Relaxed structures: Pb2SnS2Se

A uniaxial stress strained Pb2SnS2Se along [100]. Positive strain is tensile. The atoms and the rest of the lattice relaxed, so that the only stress is the imposed one.

Pb2SnS2Se (I4mm), unstable to distortion according to a learned potential, relaxed in r2SCAN+rVV10 (our DFT code):
{"group": "I4mm", "cell": {"a": 4.222, "c": 17.89}, "sites": [["Pb", "2a", 0, 0, 0.6704], ["Pb", "2a", 0, 0, 0.9994], ["S", "2a", 0, 0, 0.1703], ["S", "2a", 0, 0, 0.833], ["Se", "2a", 0, 0, 0.4972], ["Sn", "2a", 0, 0, 0.3298]]}

Pb2SnS2Se (I4mm), +0.5% uniaxial strain along [100], relaxed in PBEsol (VASP):
{"group": "Imm2", "cell": {"a": 4.179, "b": 4.212, "c": 17.743}, "sites": [["Pb", "2a", 0, 0, 0.0009], ["Pb", "2a", 0, 0, 0.3303], ["S", "2a", 0, 0, 0.1665], ["S", "2a", 0, 0, 0.8293], ["Se", "2a", 0, 0, 0.5024], ["Sn", "2a", 0, 0, 0.6707]]}

Pb2SnS2Se (I4mm), +1% uniaxial strain along [100], relaxed in PBEsol (VASP):
{"group": "Imm2", "cell": {"a": 4.166, "b": 4.233, "c": 17.739}, "sites": [["Pb", "2b", 0, 0.5, 0.0009], ["Pb", "2b", 0, 0.5, 0.3303], ["S", "2b", 0, 0.5, 0.1665], ["S", "2b", 0, 0.5, 0.8293], ["Se", "2b", 0, 0.5, 0.5023], ["Sn", "2b", 0, 0.5, 0.6707]]}

Pb2SnS2Se (I4mm), +1.5% uniaxial strain along [100], relaxed in PBEsol (VASP):
{"group": "Imm2", "cell": {"a": 4.154, "b": 4.254, "c": 17.735}, "sites": [["Pb", "2a", 0, 0, 0.001], ["Pb", "2a", 0, 0, 0.3303], ["S", "2a", 0, 0, 0.1665], ["S", "2a", 0, 0, 0.8292], ["Se", "2a", 0, 0, 0.5023], ["Sn", "2a", 0, 0, 0.6708]]}

Pb2SnS2Se (I4mm), +1.5% uniaxial strain along [100], other dimensions held, relaxed in PBEsol (VASP):
{"group": "Imm2", "cell": {"a": 4.192, "b": 4.254, "c": 17.746}, "sites": [["Pb", "2a", 0, 0, 0.0017], ["Pb", "2a", 0, 0, 0.3305], ["S", "2a", 0, 0, 0.1663], ["S", "2a", 0, 0, 0.8288], ["Se", "2a", 0, 0, 0.5017], ["Sn", "2a", 0, 0, 0.6711]]}
